Relaxed structures: MnAlSi

In MnAlSi, one Al atom in 8 was replaced by Ga or In. All runs used one cell of 24 atoms, in which the atoms and the lattice relaxed.

Ga substituting for Al in MnAlSi (Pnma), 1 in 8, relaxed in HSE06:
24
Lattice="0 -6.0176 0 5.9924 3.0088 -0.0031 -0.004 3.0088 7.8158" pbc="T T T"
Al 3.756 -2.257 0.691
Ga 3.746 0.752 0.666
Si 0.735 -5.265 0.764
Si 0.772 -2.257 0.762
Mn 5.251 -0.753 1.908
Mn 5.251 2.258 1.908
Mn 2.247 -3.759 2.003
Mn 2.247 -0.755 2.003
Si 3.748 -2.257 3.145
Si 3.748 0.752 3.143
Al 0.755 -2.257 3.215
Al 0.756 0.752 3.215
Al 5.228 -0.75 4.6
Al 5.228 2.254 4.6
Si 2.242 -0.749 4.666
Si 2.242 2.253 4.666
Mn 3.738 0.752 5.828
Mn 3.734 3.761 5.807
Mn 0.745 -2.257 5.899
Mn 0.736 0.752 5.908
Al 2.23 -0.757 7.123
Al 2.23 2.261 7.123
Si 5.249 2.251 7.054
Si 5.249 5.271 7.054

Ga substituting for Al in MnAlSi (Pnma), 1 in 8, relaxed in PBEsol:
24
Lattice="0 -6.0533 0 6.0354 3.0266 -0.0031 -0.004 3.0266 7.8003" pbc="T T T"
Si 0.726 -5.297 0.744
Si 0.765 -2.27 0.741
Al 3.792 -2.27 0.675
Ga 3.781 0.757 0.66
Mn 5.288 -0.755 1.906
Mn 5.288 2.269 1.906
Mn 2.266 -3.783 1.992
Mn 2.266 -0.757 1.992
Al 0.769 -2.27 3.221
Si 3.762 -2.27 3.157
Al 0.771 0.757 3.222
Si 3.76 0.757 3.154
Si 2.269 -0.754 4.644
Al 5.26 -0.754 4.577
Si 2.269 2.267 4.644
Al 5.26 2.267 4.577
Mn 3.763 0.757 5.82
Mn 3.759 3.783 5.791
Mn 0.749 -2.27 5.887
Mn 0.742 0.757 5.895
Al 2.244 -0.767 7.125
Al 2.244 2.28 7.125
Si 5.293 2.269 7.056
Si 5.293 5.297 7.056

Ga substituting for Al in MnAlSi (Pnma), 1 in 8, relaxed in r2SCAN:
24
Lattice="0 -6.0511 0 6.0272 3.0256 -0.0032 -0.0041 3.0256 7.8075" pbc="T T T"
Si 0.729 -5.295 0.745
Si 0.77 -2.269 0.742
Al 3.783 -2.269 0.68
Ga 3.772 0.756 0.662
Mn 5.281 -0.756 1.906
Mn 5.281 2.269 1.906
Mn 2.262 -3.781 1.997
Mn 2.262 -0.758 1.997
Al 0.764 -2.269 3.221
Si 3.762 -2.269 3.159
Al 0.766 0.756 3.221
Si 3.761 0.756 3.158
Si 2.261 -0.753 4.646
Al 5.255 -0.754 4.585
Si 2.261 2.266 4.646
Al 5.255 2.267 4.585
Mn 3.759 0.756 5.823
Mn 3.755 3.782 5.797
Mn 0.748 -2.269 5.893
Mn 0.741 0.756 5.902
Al 2.243 -0.765 7.127
Al 2.243 2.278 7.127
Si 5.283 2.267 7.062
Si 5.283 5.297 7.062

In substituting for Al in MnAlSi (Pnma), 1 in 8, relaxed in HSE06:
24
Lattice="0 -6.0562 0 6.0323 3.0281 -0.0023 -0.0029 3.0281 7.9177" pbc="T T T"
In 3.77 0.757 0.623
Al 3.788 -2.271 0.714
Si 0.738 -5.299 0.818
Si 0.78 -2.271 0.827
Mn 5.308 -0.782 1.987
Mn 5.308 2.296 1.987
Mn 2.247 -3.762 2.074
Mn 2.247 -0.78 2.074
Si 3.773 -2.271 3.189
Si 3.768 0.757 3.224
Al 0.749 -2.271 3.283
Al 0.778 0.757 3.281
Al 5.256 -0.77 4.645
Al 5.256 2.284 4.645
Si 2.269 -0.769 4.714
Si 2.269 2.283 4.714
Mn 3.752 3.785 5.846
Mn 0.755 -2.271 5.949
Mn 3.766 0.757 5.888
Mn 0.735 0.757 5.954
Si 5.326 2.218 7.095
Si 5.326 5.352 7.095
Al 2.194 -0.711 7.178
Al 2.194 2.225 7.178

In substituting for Al in MnAlSi (Pnma), 1 in 8, relaxed in PBEsol:
24
Lattice="0 -6.0911 0 6.0784 3.0456 -0.0025 -0.0032 3.0456 7.8967" pbc="T T T"
In 3.805 0.761 0.621
Al 3.828 -2.284 0.695
Si 0.737 -5.33 0.797
Si 0.762 -2.284 0.805
Mn 5.35 -0.787 1.984
Mn 5.35 2.309 1.984
Mn 2.264 -3.783 2.06
Mn 2.264 -0.785 2.06
Si 3.789 -2.284 3.197
Si 3.779 0.761 3.235
Al 0.763 -2.284 3.288
Al 0.794 0.761 3.287
Al 5.289 -0.774 4.617
Al 5.289 2.297 4.617
Si 2.298 -0.775 4.687
Si 2.298 2.297 4.687
Mn 3.777 3.807 5.827
Mn 0.761 -2.284 5.932
Mn 0.739 0.761 5.936
Mn 3.793 0.761 5.876
Si 5.379 2.235 7.092
Si 5.379 5.379 7.092
Al 2.207 -0.717 7.178
Al 2.207 2.24 7.178

In substituting for Al in MnAlSi (Pnma), 1 in 8, relaxed in r2SCAN:
24
Lattice="0 -6.0923 0 6.0715 3.0462 -0.0023 -0.0029 3.0462 7.9059" pbc="T T T"
In 3.797 0.762 0.622
Al 3.818 -2.285 0.701
Si 0.74 -5.331 0.799
Si 0.77 -2.285 0.807
Mn 5.344 -0.787 1.984
Mn 5.344 2.31 1.984
Mn 2.262 -3.783 2.066
Mn 2.262 -0.786 2.066
Si 3.79 -2.285 3.201
Si 3.782 0.762 3.242
Al 0.758 -2.285 3.287
Al 0.789 0.762 3.287
Al 5.287 -0.775 4.627
Al 5.287 2.299 4.627
Si 2.29 -0.775 4.691
Si 2.29 2.298 4.691
Mn 3.773 3.808 5.834
Mn 0.76 -2.285 5.94
Mn 0.738 0.762 5.944
Mn 3.789 0.762 5.881
Si 5.37 2.231 7.101
Si 5.37 5.385 7.101
Al 2.206 -0.715 7.18
Al 2.206 2.238 7.18
